Trigonal NiCu4In3 from first principles

NiCu4In3 was derived from CoCu4In3 (P3m1; itself made from Cu by substitution) by replacing Co by Ni.

How was it computed?
Structure relaxed by PBEsol in the program VASP. Relaxed separately: the machine-learned potential MACE-MPA-0.

Computing times, on virtual CPUs of a shared Intel Xeon server
Method | k-points | One run
PBEsol (VASP) | 15×15×2 | not given
SCAN+rVV10 (VASP) | 15×15×2 | not given
MACE-MPA-0 | n/a | under 1 s on 1 CPU
PBEsol+DMFT (w2dynamics) | 16×16×2 | 5.8 min on 16 CPUs
One run is the wall time to compute the 8-atom cell from scratch, at fixed geometry with those k-points, plus any analysis of its bands, orbitals and charges, which differs between methods. DMFT's k-points and times are for primitive cells, which can have fewer atoms, and one run covers its bands and all the iterations of its loop.

A machine-learned potential finds that this structure, once disturbed, distorts and gains at least 212 meV per atom. In a related crystal, the density of states at E_F still moved on a denser k-mesh. The properties listed below are for a state with no moment on Ni. The density of states is a broadened average over interpolated bands, and can be 20% or more from the value at the Fermi level itself.

Where are the atoms?
The crystal is trigonal, P3m1 (No. 156), with a = 2.976 Å, c = 16.707 Å. Its sites are Ni 1a (0, 0, 0.3865); Cu 1b (1/3, 2/3, 0.2845), 1b (1/3, 2/3, 0.4888), 1b (1/3, 2/3, 0.7427), 1a (0, 0, 0.8483); In 1b (1/3, 2/3, 0.9784), 1c (2/3, 1/3, 0.1556), 1c (2/3, 1/3, 0.6153).

What does the calculation predict?
Property | PBEsol | MACE-MPA-0
Formation energy (eV/atom) | 0.283 | 0.276
Volume per atom (Å³) | 16.02 | 17.20
Density of states at E_F (states/eV per atom) | 0.52 | n/a

It has no band gap in PBEsol. Dynamical mean-field theory (PBEsol+DMFT in w2dynamics; U = 8.5 eV and J = 0.93 eV on Ni d) describes the paramagnet at 600 K. Such results depend on U and J. The paramagnet is a Fermi liquid. It has a mass enhancement of 1.6 and no large unscreened d moment.

What is known of its stability?
At 0 K, MACE-MPA-0 finds almost no stiffness against one strain. In PBEsol it is unstable against its elements.